Computed properties of Cs2AgGaCl6 (P4/mmm)

This crystal was modelled from Cs2LiGaCl6 (P4/mmm; itself made from CsPbBr3 by substitution) by replacing Li by Ag.

How was it computed?
The geometry is from PBEsol (GPAW, 500 eV cutoff) under symmetry constraints. Values from the machine-learned potential PET-OMat-S follow a separate relaxation.

Computing times, on virtual CPUs of a shared server
Method | k-points | One run
PBEsol (GPAW) | 6×6×3 | 3.7 min on 2 CPUs
HSE06 (VASP) | 3×3×2 | not given
PET-OMat-S | n/a | under 1 s on 1 CPU
One run is the wall time to compute the 10-atom cell from scratch, at fixed geometry with those k-points, plus any analysis of its bands, orbitals and charges, which differs between methods.

A machine-learned potential finds that this structure, once disturbed, distorts and gains at least 101 meV per atom. The density of states is a broadened average over interpolated bands, and can be 20% or more from the value at the Fermi level itself.

What does the calculation predict?
Formation energy (eV/atom): PBEsol gives −1.395, PET-OMat-S gives −1.479
Volume per atom (Å³): PBEsol gives 26.43, PET-OMat-S gives 29.27
Bulk modulus (GPa): PET-OMat-S gives 19
Density of states at E_F (states/eV per atom): PBEsol gives 0.11

It has no band gap in PBEsol, and the states at the Fermi level are mainly Cl p, Ag d and Ga s.

What is known of its stability?
At 0 K, PET-OMat-S finds it unstable, with imaginary vibration at the zone centre (down to 157i cm⁻¹).

Where are the atoms?
The crystal is tetragonal (P4/mmm). Its primitive cell in POSCAR format:
Cs2AgGaCl6
1.0
5.0418 0 0
0 5.0418 0
0 0 10.3971
Ag Cl Ga Cs
1 6 1 2
Direct
0.5 0.5 0.5
0.5 0 0
0 0.5 0
0.5 0.5 0.7769
0.5 0 0.5
0 0.5 0.5
0.5 0.5 0.2231
0.5 0.5 0
0 0 0.7375
0 0 0.2625